Relaxed structures: SrCaN

Films of SrCaN with (110) faces were cut to different thicknesses. Each has the bulk's composition, and bare surfaces. Indices refer to the conventional cell of the ordered crystal (P2/m). The in-plane lattice was held at the bulk's, and all atoms relaxed.

SrCaN (P2/m), relaxed in r2SCAN (VASP):
{"group": "P2/m", "cell": {"a": 6.431, "b": 3.72, "c": 6.954, "beta": 103.44}, "sites": [["Ca", "2n", 0.214, 0.5, 0.1727], ["N", "1a", 0, 0, 0], ["N", "1e", 0.5, 0.5, 0], ["Sr", "2m", 0.2838, 0, 0.7859]]}

SrCaN (P2/m), relaxed in PBEsol (VASP):
{"group": "P2/m", "cell": {"a": 6.359, "b": 3.68, "c": 6.873, "beta": 104.38}, "sites": [["Ca", "2n", 0.2176, 0.5, 0.1754], ["N", "1a", 0, 0, 0], ["N", "1e", 0.5, 0.5, 0], ["Sr", "2m", 0.2795, 0, 0.7834]]}

The (110) surface of SrCaN (P2/m), 6.3 Å film, relaxed in r2SCAN (VASP):
12
Lattice="6.9666 0.0505 0 -1.565 7.2616 0 0 0 17.9391" pbc="T T F"
Sr 4.972 3.437 6.568
Ca 4.258 7.068 6.871
N -1.147 5.466 7.544
N -0.363 1.838 7.576
Sr 1.761 0.397 7.953
Ca 0.753 3.998 8.055
Ca 6.255 1.796 9.884
Sr 5.248 5.398 9.986
N 1.188 0.278 10.395
N 0.404 3.906 10.363
Ca 1.185 5.988 11.068
Sr 2.036 2.357 11.371

The (110) surface of SrCaN (P2/m), 6.3 Å film, relaxed in PBEsol (VASP):
12
Lattice="6.8741 0.0049 0 -1.5911 7.1731 0 0 0 17.9391" pbc="T T F"
Sr 4.887 3.338 6.585
Ca 4.16 6.924 6.88
N -0.363 1.809 7.59
N -1.157 5.395 7.557
Sr 1.757 0.401 7.974
Ca 0.742 3.954 8.07
Ca 6.136 1.717 9.869
Sr 5.121 5.27 9.965
N 0.367 3.857 10.349
N 1.161 0.27 10.382
Ca 1.127 5.919 11.059
Sr 1.991 2.332 11.354

The (110) surface of SrCaN (P2/m), 9.5 Å film, relaxed in r2SCAN (VASP):
18
Lattice="6.9666 0.0505 0 -1.565 7.2616 0 0 0 21.0978" pbc="T T F"
Sr 4.833 3.399 6.548
Ca 4.119 7.063 6.842
N 5.685 5.492 7.52
N 6.482 1.873 7.585
Sr 1.59 0.342 8.03
Ca 0.56 3.969 8.149
Ca 6.012 1.743 9.875
Sr 4.968 5.35 9.897
N 0.81 0.198 10.549
N 0.028 3.829 10.549
Sr 2.054 2.359 11.201
Ca 1.01 5.966 11.223
Ca -0.504 3.689 12.949
Sr 0.031 0.055 13.068
N 0.54 5.836 13.513
N 1.338 2.217 13.577
Ca 2.903 0.645 14.255
Sr 2.189 4.31 14.55

The (110) surface of SrCaN (P2/m), 9.5 Å film, relaxed in PBEsol (VASP):
18
Lattice="6.8741 0.0049 0 -1.5911 7.1731 0 0 0 21.0978" pbc="T T F"
Sr 4.738 3.296 6.593
Ca 4.014 6.915 6.88
N 6.384 1.795 7.62
N 5.579 5.373 7.556
Sr 1.582 0.342 8.064
Ca 0.545 3.921 8.178
Ca 5.902 1.661 9.885
Sr 4.855 5.223 9.905
N 0.798 0.19 10.549
N 0.003 3.777 10.549
Sr 2.025 2.336 11.193
Ca 0.977 5.898 11.213
Ca -0.54 3.633 12.92
Sr 0.015 0.038 13.033
N 1.301 2.186 13.542
N 0.495 5.764 13.478
Ca 2.866 0.644 14.218
Sr 2.141 4.263 14.504

The (110) surface of SrCaN (P2/m), 12.6 Å film, relaxed in r2SCAN (VASP):
24
Lattice="6.9666 0.0505 0 -1.565 7.2616 0 0 0 24.2565" pbc="T T F"
Sr 4.853 3.406 6.474
Ca 4.151 7.077 6.749
N 5.673 5.491 7.482
N 6.47 1.877 7.552
Sr 1.572 0.335 8.072
Ca 0.536 3.971 8.173
Ca 5.905 1.734 9.815
Sr 4.852 5.318 9.821
N 0.696 0.172 10.544
N -0.076 3.816 10.558
Sr 1.88 2.305 11.303
Ca 0.823 5.934 11.334
Ca -0.753 3.639 12.923
Sr 6.721 0.057 12.954
N 0.938 2.14 13.712
N 0.145 5.757 13.699
Ca 2.696 0.628 14.441
Sr 2.184 4.305 14.435
Ca -0.467 5.602 16.083
Sr 0.063 1.977 16.185
N 2.131 0.484 16.705
N 1.363 4.133 16.775
Ca 2.885 2.546 17.507
Sr 2.183 6.217 17.782

The (110) surface of SrCaN (P2/m), 12.6 Å film, relaxed in PBEsol (VASP):
24
Lattice="6.8741 0.0049 0 -1.5911 7.1731 0 0 0 24.2565" pbc="T T F"
Sr 4.771 3.303 6.536
Ca 4.059 6.928 6.801
N 5.578 5.371 7.535
N 6.383 1.798 7.608
Sr 1.574 0.336 8.125
Ca 0.53 3.921 8.223
Ca 5.801 1.65 9.841
Sr 4.744 5.19 9.844
N 0.691 0.162 10.563
N -0.095 3.762 10.575
Sr 1.854 2.282 11.314
Ca 0.792 5.863 11.343
Ca -0.785 3.58 12.914
Sr 5.027 7.166 12.943
N 0.907 2.107 13.693
N 0.102 5.681 13.681
Ca 2.671 0.625 14.415
Sr 2.137 4.258 14.413
Ca -0.524 5.521 16.033
Sr 0.023 1.934 16.131
N 2.089 0.476 16.649
N 1.303 4.076 16.721
Ca 2.821 2.519 17.456
Sr 2.109 6.145 17.721
